Crystal record: Sr2ReRhO6 (R-3)

Sr2ReRhO6 was modelled from Sr2RuRhO6 (R-3) by replacing Ru by Re.

How was it computed?
VASP relaxed the cell in r2SCAN, with PBE PAW potentials (O, Sr_sv, Rh_pv, Re), a 520 eV cutoff, Gaussian smearing of 0.1 eV. That geometry also served for optB88-vdW (VASP). A copy was also relaxed with PBEsol (Quantum ESPRESSO) and the machine-learned potential CHGNet 0.3.0.

Computing times, on virtual CPUs of a shared Intel Xeon server
Method | k-points | One run
r2SCAN (VASP) | 7×7×7 | not given
PBEsol (Quantum ESPRESSO) | 7×7×7 | 4.4 min on 8 CPUs
optB88-vdW (VASP) | 7×7×7 | not given
mBEEF (VASP) | 7×7×7 | not given
r2SCAN+SOC (VASP) | 7×7×7 | not given
CHGNet 0.3.0 | n/a | under 1 s on 1 CPU
One run is the wall time to compute the 10-atom cell from scratch, at fixed geometry with those k-points, plus any analysis of its bands, orbitals and charges, which differs between methods.

r2SCAN tends to overstate a metal's moments. r2SCAN often misses the gap of magnetic compounds like this one. The density of states is a broadened average over interpolated bands, and can be 20% or more from the value at the Fermi level itself. The spins were started parallel, and another order may lie lower.

What does the calculation predict?
Formation energy (eV/atom): r2SCAN gives −2.163
Spin moment per atom (μB): r2SCAN gives 0.20, PBEsol gives 0.07, optB88-vdW gives 0.13
Volume per atom (Å³): r2SCAN gives 12.45, CHGNet 0.3.0 gives 12.64
Density of states at E_F (states/eV per atom): r2SCAN gives 0.22, PBEsol gives 0.56, optB88-vdW gives 0.56

It has no band gap in r2SCAN, and the states at the Fermi level are mainly Re d and O p.

What is known of its stability?
At 0 K, CHGNet 0.3.0 finds almost no stiffness against one strain.

Where are the atoms?
{"space_group": "R-3 (No. 148, hexagonal axes)", "abc_angstrom": [5.657, 5.657, 13.484], "angles": [90, 90, 120], "sites": [["O", "18f", 0.2354, 0.3461, 0.0829], ["Sr", "6c", 0, 0, 0.2494], ["Re", "3b", 0, 0, 0.5], ["Rh", "3a", 0, 0, 0]]}